Relaxed structures: Fe3Co

A uniaxial stress strained Fe3Co along [11-20]. Positive strain is tensile. Indices refer to the conventional cell of the ordered crystal (R-3m). On the cubic axes of the simpler crystal in which Fe and Co aren't told apart, [11-20] is of the type <110>. The atoms and the rest of the lattice relaxed, so that the only stress is the imposed one.

Fe3Co (R-3m), spin-polarized, relaxed in PBE (VASP):
{"group": "R-3m", "cell": {"a": 2.483, "c": 24.222}, "sites": [["Co", "3a", 0, 0, 0], ["Fe", "3b", 0, 0, 0.5], ["Fe", "6c", 0, 0, 0.2491]]}

Fe3Co (R-3m), -0.5% uniaxial strain along [11-20], spin-polarized, relaxed in PBE (VASP):
{"group": "C2/m", "cell": {"a": 4.308, "b": 2.471, "c": 8.203, "beta": 99.93}, "sites": [["Co", "2a", 0, 0, 0], ["Fe", "2d", 0, 0.5, 0.5], ["Fe", "4i", 0.2489, 0, 0.7474]]}

Fe3Co (R-3m), +0.5% uniaxial strain along [11-20], spin-polarized, relaxed in PBE (VASP):
{"group": "C2/m", "cell": {"a": 4.295, "b": 2.496, "c": 8.2, "beta": 100.22}, "sites": [["Co", "2a", 0, 0, 0], ["Fe", "2d", 0, 0.5, 0.5], ["Fe", "4i", 0.2494, 0, 0.7475]]}

Fe3Co (R-3m), +1% uniaxial strain along [11-20], spin-polarized, relaxed in PBE (VASP):
{"group": "C2/m", "cell": {"a": 4.288, "b": 2.508, "c": 8.2, "beta": 100.38}, "sites": [["Co", "2a", 0, 0, 0], ["Fe", "2d", 0, 0.5, 0.5], ["Fe", "4i", 0.2497, 0, 0.7475]]}

Fe3Co (R-3m), +1% uniaxial strain along [11-20], other dimensions held, spin-polarized, relaxed in PBE (VASP):
{"group": "C2/m", "cell": {"a": 4.302, "b": 2.508, "c": 8.201, "beta": 100.07}, "sites": [["Co", "2a", 0, 0, 0], ["Fe", "2d", 0, 0.5, 0.5], ["Fe", "4i", 0.2492, 0, 0.7475]]}
